Relaxed structures: PtTeSe

In PtTeSe, every Pt atom was replaced by Ti, Ge or Zr. Each began in the structure of PtTeSe, and the atoms and the lattice relaxed within its symmetry.

PtTeSe (P-3m1), relaxed in r2SCAN+rVV10 (VASP):
{"group": "P-3m1", "cell": {"a": 3.901, "c": 21.0}, "sites": [["Pt", "1a", 0, 0, 0], ["Pt", "1b", 0, 0, 0.5], ["Pt", "2c", 0, 0, 0.2693], ["Se", "2d", "1/3", "2/3", 0.4421], ["Se", "2d", "1/3", "2/3", 0.67], ["Te", "2d", "1/3", "2/3", 0.2035], ["Te", "2d", "1/3", "2/3", 0.9316]]}

PtTeSe (P-3m1), relaxed in rev-vdW-DF2 (Quantum ESPRESSO):
{"group": "P-3m1", "cell": {"a": 3.943, "c": 20.348}, "sites": [["Pt", "1a", 0, 0, 0], ["Pt", "1b", 0, 0, 0.5], ["Pt", "2c", 0, 0, 0.2677], ["Se", "2d", "1/3", "2/3", 0.4407], ["Se", "2d", "1/3", "2/3", 0.6703], ["Te", "2d", "1/3", "2/3", 0.1989], ["Te", "2d", "1/3", "2/3", 0.9287]]}

TiTeSe (P-3m1), relaxed in r2SCAN+rVV10 (VASP):
{"group": "P-3m1", "cell": {"a": 3.662, "c": 25.814}, "sites": [["Se", "2d", "1/3", "2/3", 0.4428], ["Se", "2d", "1/3", "2/3", 0.6742], ["Te", "2d", "1/3", "2/3", 0.2013], ["Te", "2d", "1/3", "2/3", 0.9318], ["Ti", "1a", 0, 0, 0], ["Ti", "1b", 0, 0, 0.5], ["Ti", "2c", 0, 0, 0.2717]]}

TiTeSe (P-3m1), relaxed in rev-vdW-DF2 (Quantum ESPRESSO):
{"group": "P-3m1", "cell": {"a": 3.633, "c": 25.615}, "sites": [["Se", "2d", "1/3", "2/3", 0.4414], ["Se", "2d", "1/3", "2/3", 0.6738], ["Te", "2d", "1/3", "2/3", 0.1986], ["Te", "2d", "1/3", "2/3", 0.9304], ["Ti", "1a", 0, 0, 0], ["Ti", "1b", 0, 0, 0.5], ["Ti", "2c", 0, 0, 0.2705]]}

GeTeSe (P-3m1), relaxed in rev-vdW-DF2 (Quantum ESPRESSO):
{"group": "P-3m1", "cell": {"a": 3.707, "c": 25.067}, "sites": [["Ge", "1a", 0, 0, 0], ["Ge", "1b", 0, 0, 0.5], ["Ge", "2c", 0, 0, 0.2713], ["Se", "2d", "1/3", "2/3", 0.4397], ["Se", "2d", "1/3", "2/3", 0.6705], ["Te", "2d", "1/3", "2/3", 0.1881], ["Te", "2d", "1/3", "2/3", 0.9259]]}

ZrTeSe (P-3m1), relaxed in r2SCAN+rVV10 (VASP):
{"group": "P-3m1", "cell": {"a": 3.887, "c": 26.004}, "sites": [["Se", "2d", "1/3", "2/3", 0.4413], ["Se", "2d", "1/3", "2/3", 0.6763], ["Te", "2d", "1/3", "2/3", 0.1954], ["Te", "2d", "1/3", "2/3", 0.9299], ["Zr", "1a", 0, 0, 0], ["Zr", "1b", 0, 0, 0.5], ["Zr", "2c", 0, 0, 0.267]]}

ZrTeSe (P-3m1), relaxed in rev-vdW-DF2 (Quantum ESPRESSO):
{"group": "P-3m1", "cell": {"a": 3.846, "c": 25.882}, "sites": [["Se", "2d", "1/3", "2/3", 0.4398], ["Se", "2d", "1/3", "2/3", 0.6759], ["Te", "2d", "1/3", "2/3", 0.1929], ["Te", "2d", "1/3", "2/3", 0.9283], ["Zr", "1a", 0, 0, 0], ["Zr", "1b", 0, 0, 0.5], ["Zr", "2c", 0, 0, 0.2661]]}

GeTeSe (P-3m1), held on the lattice of PtTeSe, relaxed in r2SCAN+rVV10 (VASP):
{"group": "P-3m1", "cell": {"a": 3.901, "c": 21.001}, "sites": [["Ge", "1a", 0, 0, 0], ["Ge", "1b", 0, 0, 0.5], ["Ge", "2c", 0, 0, 0.2709], ["Se", "2d", "1/3", "2/3", 0.4332], ["Se", "2d", "1/3", "2/3", 0.6623], ["Te", "2d", "1/3", "2/3", 0.1903], ["Te", "2d", "1/3", "2/3", 0.9195]]}

GeTeSe (P-3m1), held on the lattice of PtTeSe, relaxed in rev-vdW-DF2 (Quantum ESPRESSO):
{"group": "P-3m1", "cell": {"a": 3.943, "c": 20.348}, "sites": [["Ge", "1a", 0, 0, 0], ["Ge", "1b", 0, 0, 0.5], ["Ge", "2c", 0, 0, 0.2732], ["Se", "2d", "1/3", "2/3", 0.4312], ["Se", "2d", "1/3", "2/3", 0.6586], ["Te", "2d", "1/3", "2/3", 0.1902], ["Te", "2d", "1/3", "2/3", 0.9175]]}
